Orthorhombic BaSr3Mg4Ag4 from first principles

This crystal was modelled from BaMgAg (I4/mmm) by replacing 75% of the Ba by Sr in an ordered pattern.

Method
The geometry is from r2SCAN (VASP, 520 eV cutoff) under symmetry constraints. Values from PBEsol (VASP) and the machine-learned potential PET-OMat-S follow a separate relaxation.

Computing times, on virtual CPUs of a shared Intel Xeon server
Method | k-points | One run
r2SCAN (VASP) | 5×5×5 | 3 min on 8 CPUs
PBEsol (VASP) | 5×5×5 | 2.8 min on 4 CPUs
PET-OMat-S | n/a | under 1 s on 1 CPU
One run is the wall time to compute the 12-atom cell from scratch, at fixed geometry with those k-points, plus any analysis of its bands, orbitals and charges, which differs between methods.

The density of states is a broadened average over interpolated bands, and can be 20% or more from the value at the Fermi level itself.

Properties
Property | r2SCAN | PBEsol | PET-OMat-S
Formation energy (eV/atom) | −0.203 | −0.208 | −0.238
Volume per atom (Å³) | 29.22 | 28.16 | 29.64
Bulk modulus (GPa) | n/a | n/a | 27
Density of states within 0.4 eV of E_F (states/eV per atom) | 0.60 | 0.64 | n/a

It has no band gap in r2SCAN.

Stability
At 0 K, PET-OMat-S finds no imaginary vibration in a supercell of 48 atoms.

Structure
The crystal is orthorhombic, Amm2 (No. 38), with a = 6.541 Å, b = 6.536 Å, c = 16.403 Å. Its sites are Mg 8f (0.253, 0.250, 0.4987); Ag 2a (0, 0, 0.6061), 2b (1/2, 0, 0.1057), 2b (1/2, 0, 0.8896), 2a (0, 0, 0.3966); Sr 2a (0, 0, 0.8315), 2b (1/2, 0, 0.3297), 2b (1/2, 0, 0.6703); Ba 2a (0, 0, 0.1757).